Relaxed structures: CaLaPdCu

In CaLaPdCu, a fraction x of the Cu atoms was replaced by Ag. Every composition used one cell of 8 atoms with 2 of these sites, and the atoms and the lattice relaxed.

CaLaPdCu (Pm), relaxed in r2SCAN (our DFT code):
{"group": "Pm", "cell": {"a": 4.049, "b": 4.405, "c": 5.857, "beta": 110.2}, "sites": [["Ca", "1a", 0.9995, 0, 0.9991], ["Cu", "1b", 0.4312, 0.5, 0.8622], ["La", "1b", 0.7237, 0.5, 0.4473], ["Pd", "1a", 0.2875, 0, 0.5751]]}

CaLaPdCu (Pm), relaxed in PBEsol (our DFT code):
{"group": "Pm", "cell": {"a": 3.975, "b": 4.356, "c": 5.792, "beta": 110.04}, "sites": [["Ca", "1a", 0.0002, 0, 0.0005], ["Cu", "1b", 0.4317, 0.5, 0.8633], ["La", "1b", 0.7236, 0.5, 0.4471], ["Pd", "1a", 0.2863, 0, 0.5729]]}

CaLaPdCu (Pm), relaxed in r2SCAN+SOC (our DFT code):
{"group": "Pm", "cell": {"a": 4.051, "b": 4.405, "c": 5.855, "beta": 110.21}, "sites": [["Ca", "1a", 0.9995, 0, 0.9992], ["Cu", "1b", 0.4311, 0.5, 0.862], ["La", "1b", 0.7236, 0.5, 0.4471], ["Pd", "1a", 0.2876, 0, 0.5755]]}

CaLaPdCu (Pm), relaxed in HISS (our DFT code):
{"group": "Pm", "cell": {"a": 4.055, "b": 4.449, "c": 5.989, "beta": 109.75}, "sites": [["Ca", "1a", 0.9995, 0, 0.9991], ["Cu", "1b", 0.4309, 0.5, 0.8625], ["La", "1b", 0.7252, 0.5, 0.4502], ["Pd", "1a", 0.2863, 0, 0.572]]}

CaLaPdCu (Pm), relaxed in HSE06 (our DFT code):
{"group": "Pm", "cell": {"a": 4.05, "b": 4.428, "c": 5.964, "beta": 109.82}, "sites": [["Ca", "1a", 0.9999, 0, 0.9999], ["Cu", "1b", 0.431, 0.5, 0.8626], ["La", "1b", 0.7252, 0.5, 0.4502], ["Pd", "1a", 0.2859, 0, 0.5711]]}

CaLaPdCu (Pm), relaxed in optB88-vdW (SIESTA):
{"group": "Pm", "cell": {"a": 3.998, "b": 4.431, "c": 5.782, "beta": 110.19}, "sites": [["Ca", "1a", 0.0001, 0, 0.0005], ["Cu", "1b", 0.4357, 0.5, 0.8711], ["La", "1b", 0.7227, 0.5, 0.4453], ["Pd", "1a", 0.2835, 0, 0.5669]]}

Ca2La2Pd2CuAg (Cm), relaxed in PBEsol (our DFT code):
{"group": "Cm", "cell": {"a": 7.945, "b": 8.809, "c": 5.903, "beta": 109.67}, "sites": [["Ag", "2a", 0.0333, 0, 0.1171], ["Ca", "4b", 0.2501, 0.251, 0.9991], ["Cu", "2a", 0.0316, 0.5, 0.1414], ["La", "2a", 0.3845, 0.5, 0.5434], ["La", "2a", 0.3908, 0, 0.5596], ["Pd", "4b", 0.1088, 0.2557, 0.4363]]}

Ca2La2Pd2CuAg (Cm), relaxed in r2SCAN+SOC (our DFT code):
{"group": "Cm", "cell": {"a": 8.092, "b": 8.896, "c": 5.981, "beta": 109.79}, "sites": [["Ag", "2a", 0.0325, 0, 0.1174], ["Ca", "4b", 0.2504, 0.2503, 0.0003], ["Cu", "2a", 0.0326, 0.5, 0.1423], ["La", "2a", 0.384, 0.5, 0.5429], ["La", "2a", 0.3913, 0, 0.5594], ["Pd", "4b", 0.1085, 0.2562, 0.4349]]}

Ca2La2Pd2CuAg (Cm), relaxed in HISS (our DFT code):
{"group": "Cm", "cell": {"a": 8.133, "b": 8.976, "c": 6.093, "beta": 109.55}, "sites": [["Ag", "2a", 0.0324, 0, 0.1199], ["Ca", "4b", 0.2501, 0.2505, 0.9996], ["Cu", "2a", 0.0329, 0.5, 0.1419], ["La", "2a", 0.3843, 0.5, 0.5438], ["La", "2a", 0.3903, 0, 0.5552], ["Pd", "4b", 0.109, 0.2554, 0.4362]]}

Ca2La2Pd2CuAg (Cm), relaxed in HSE06 (our DFT code):
{"group": "Cm", "cell": {"a": 8.118, "b": 8.94, "c": 6.066, "beta": 109.59}, "sites": [["Ag", "2a", 0.0323, 0, 0.1195], ["Ca", "4b", 0.2499, 0.2505, 0.9989], ["Cu", "2a", 0.0329, 0.5, 0.1417], ["La", "2a", 0.3843, 0.5, 0.5436], ["La", "2a", 0.3903, 0, 0.5551], ["Pd", "4b", 0.1093, 0.2555, 0.4374]]}

Ca2La2Pd2CuAg (Cm), relaxed in optB88-vdW (SIESTA):
{"group": "Cm", "cell": {"a": 8.019, "b": 8.919, "c": 5.917, "beta": 109.88}, "sites": [["Ag", "2a", 0.0317, 0, 0.1117], ["Ca", "4b", 0.2501, 0.2504, 0.9987], ["Cu", "2a", 0.0298, 0.5, 0.1324], ["La", "2a", 0.384, 0.5, 0.5435], ["La", "2a", 0.3917, 0, 0.5629], ["Pd", "4b", 0.1103, 0.2551, 0.4422]]}

CaLaPdAg (Pm), relaxed in r2SCAN (our DFT code):
{"group": "Pm", "cell": {"a": 4.046, "b": 4.468, "c": 6.113, "beta": 109.32}, "sites": [["Ag", "1b", 0.4389, 0.5, 0.8785], ["Ca", "1a", 0.001, 0, 0.0022], ["La", "1b", 0.7251, 0.5, 0.45], ["Pd", "1a", 0.2769, 0, 0.5532]]}

CaLaPdAg (Pm), relaxed in PBEsol (our DFT code):
{"group": "Pm", "cell": {"a": 3.976, "b": 4.431, "c": 6.019, "beta": 109.29}, "sites": [["Ag", "1b", 0.4389, 0.5, 0.8782], ["Ca", "1a", 0.0013, 0, 0.0029], ["La", "1b", 0.7247, 0.5, 0.4492], ["Pd", "1a", 0.277, 0, 0.5535]]}

CaLaPdAg (Pm), relaxed in r2SCAN+SOC (our DFT code):
{"group": "Pm", "cell": {"a": 4.048, "b": 4.467, "c": 6.112, "beta": 109.33}, "sites": [["Ag", "1b", 0.4388, 0.5, 0.8783], ["Ca", "1a", 0.001, 0, 0.0022], ["La", "1b", 0.725, 0.5, 0.4498], ["Pd", "1a", 0.2771, 0, 0.5536]]}

CaLaPdAg (Pm), relaxed in HSE06 (our DFT code):
{"group": "Pm", "cell": {"a": 4.069, "b": 4.494, "c": 6.168, "beta": 109.23}, "sites": [["Ag", "1b", 0.4378, 0.5, 0.8764], ["Ca", "1a", 0.0018, 0, 0.0039], ["La", "1b", 0.7255, 0.5, 0.4508], ["Pd", "1a", 0.2768, 0, 0.5528]]}

CaLaPdAg (Pm), relaxed in optB88-vdW (SIESTA):
{"group": "Pm", "cell": {"a": 4.026, "b": 4.469, "c": 6.048, "beta": 109.44}, "sites": [["Ag", "1b", 0.4417, 0.5, 0.8842], ["Ca", "1a", 0.0017, 0, 0.0038], ["La", "1b", 0.7243, 0.5, 0.4482], ["Pd", "1a", 0.2742, 0, 0.5475]]}
